Computed properties of Rb2InGaAs2O (Cm)

Rb2InGaAs2O was modelled from Rb2In2As2O (C2/m) by replacing 50% of the In by Ga in an ordered pattern.

Method
Structure relaxed by r2SCAN in the program VASP. Also run on that structure: the hybrid HSE06 (VASP). Relaxed separately: PBEsol (VASP).

Computing times, on virtual CPUs of a shared Intel Xeon server
Method | k-points | One run
r2SCAN (VASP) | 6×6×4 | not given
PBEsol (VASP) | 6×6×4 | not given
r2SCAN+D3(BJ) (GPAW) | 6×6×4 | 7.8 min on 8 CPUs
mTASK (VASP) | 6×6×4 | not given
DD-RSH-CAM (VASP) | 4×4×2 | not given
HSE06 (VASP) | 4×4×2 | not given
One run is the wall time to compute the 7-atom cell from scratch, at fixed geometry with those k-points, plus any analysis of its bands, orbitals and charges, which differs between methods. One run of DD-RSH-CAM (VASP) leaves out the run for its permittivity. Semilocal runs correct the energies, forces and stresses of HSE06 (VASP) for a coarse k-mesh, and a single run's time leaves them out.

The HSE06 k-mesh is coarse, which can put its gap about 0.05 eV off.

Structure
The crystal is monoclinic (Cm). Its primitive cell in POSCAR format:
Rb2InGaAs2O
1.0
6.3333 -2.0912 -0.0261
6.3333 2.0912 -0.0261
-4.0992 0 6.9378
O As Rb Ga In
1 2 2 1 1
Direct
0.0106 0.0106 0.004
0.1912 0.1912 0.7508
0.7948 0.7948 0.2425
0.447 0.447 0.6882
0.557 0.557 0.3162
0.1733 0.1733 0.0613
0.8262 0.8262 0.937

In has 3 As at 2.63 to 2.69 and 1 O at 2.11 Å; Ga has 3 As at 2.56 to 2.62 and 1 O at 1.87 Å.

Stability
At 0 K, PBEsol finds no imaginary vibration at the zone centre. Its r2SCAN energy of mixing from Rb2In2As2O and Rb2Ga2As2O in the C2/m structure is +9 meV/atom.

Properties
Property | r2SCAN | HSE06 | PBEsol
Band gap (eV) | 1.36 | 1.68 | 0.89
Formation energy (eV/atom) | −0.955 | n/a | −0.794
Volume per atom (Å³) | 26.19 | n/a | 25.59
Bulk modulus (GPa) | 31 | n/a | 30
Harmonic-mean electron mass (m_e) | n/a | 0.174 | 0.140
Shear modulus (GPa) | 20 | n/a | 19

In r2SCAN the gap is direct; the valence edge is mainly As p. mTASK in the program VASP disagrees on the harmonic-mean electron mass, giving 0.350 m_e.